Relaxed structures: Cd5S2SeTe2

Films of Cd5S2SeTe2 with (11-20) faces were cut to different thicknesses. Each has the bulk's composition, and bare surfaces. Indices refer to the conventional cell of the ordered crystal (R3m). The in-plane lattice was held at the bulk's, and all atoms relaxed.

The (11-20) surface of Cd5S2SeTe2 (R3m), 4.3 Å film, relaxed in PBEsol (Quantum ESPRESSO):
20
Lattice="17.9764 0.0015 0 -1.0516 7.4547 0 0 0 15.1723" pbc="T T F"
Te 12.585 5.857 6.018
Te 9.349 2.579 6.051
Se 16.8 1.493 6.301
S 1.94 4.33 6.547
S 5.065 7.086 6.555
Cd 6.939 1.875 7.208
Cd 10.212 4.974 7.163
Cd 14.509 0.729 7.256
Cd -0.324 3.71 7.326
Cd 2.792 6.512 7.322
Cd 3.317 2.785 7.85
Cd -0.85 7.438 7.847
Cd 13.983 4.456 7.917
Cd 10.738 1.246 8.009
Cd 6.413 5.602 7.964
S 2.466 0.603 8.625
S 5.591 3.359 8.617
Se 16.274 5.22 8.872
Te 8.823 6.306 9.121
Te 13.111 2.129 9.154

The (11-20) surface of Cd5S2SeTe2 (R3m), 6.5 Å film, relaxed in PBEsol (Quantum ESPRESSO):
30
Lattice="17.9764 0.0015 0 -1.0516 7.4547 0 0 0 17.3446" pbc="T T F"
Te 9.345 2.478 6.125
Te 12.854 5.552 6.1
Se 17.109 1.215 6.354
S 2.119 4.199 6.549
S 5.065 7.103 6.554
Cd 10.248 4.995 6.796
Cd 14.652 0.633 6.856
Cd 6.783 1.986 7.015
Cd -0.232 3.618 7
Cd 2.73 6.524 7.059
Cd 0 0.267 8.672
S 2.547 0.566 8.672
Cd 10.262 1.704 8.672
Te 13.102 2.027 8.672
Cd 3.023 3.111 8.672
S 5.565 3.439 8.672
Cd 13.714 4.781 8.672
Se 16.381 5.095 8.672
Cd 5.953 6.006 8.672
Te 8.76 6.376 8.672
Cd 6.783 1.986 10.33
Cd -0.232 3.618 10.345
Cd 2.73 6.524 10.285
Cd 14.652 0.633 10.488
Cd 10.248 4.995 10.549
S 2.119 4.199 10.795
S 5.065 7.103 10.791
Se 17.109 1.215 10.991
Te 9.345 2.478 11.219
Te 12.854 5.552 11.244

The (11-20) surface of Cd5S2SeTe2 (R3m), 8.7 Å film, relaxed in PBEsol (Quantum ESPRESSO):
40
Lattice="17.9764 0.0015 0 -1.0516 7.4547 0 0 0 19.5169" pbc="T T F"
Te 12.807 5.59 5.931
Te 9.27 2.504 5.98
Se 17.136 1.239 6.315
S 2.115 4.221 6.601
S 5.047 7.104 6.622
Cd 10.279 4.927 6.849
Cd 14.719 0.564 6.922
Cd 6.844 1.946 7.19
Cd -0.199 3.583 7.176
Cd 2.758 6.494 7.299
Cd 10.427 1.57 8.326
Cd 13.798 4.683 8.367
Cd 0.062 0.192 8.531
Cd 3.086 3.044 8.582
Cd 6.04 5.909 8.576
Te 13.193 1.972 8.728
Te 8.826 6.308 8.749
S 2.57 0.539 8.847
S 5.603 3.38 8.808
Se 16.402 5.065 8.791
Se 16.928 1.337 10.726
S 2.044 4.267 10.67
S 5.077 7.107 10.709
Te 9.352 2.58 10.768
Te 12.667 5.7 10.789
Cd 6.566 2.182 10.941
Cd 2.56 6.772 10.935
Cd -0.463 3.919 10.986
Cd 14.324 0.956 11.15
Cd 9.901 5.298 11.191
Cd 3.284 2.767 12.218
Cd 6.318 5.674 12.327
Cd -0.725 7.31 12.341
Cd 14.193 4.292 12.595
Cd 10.805 1.199 12.668
S 2.641 0.494 12.916
S 5.573 3.376 12.895
Se 16.61 4.967 13.202
Te 8.744 6.231 13.537
Te 13.333 1.863 13.586
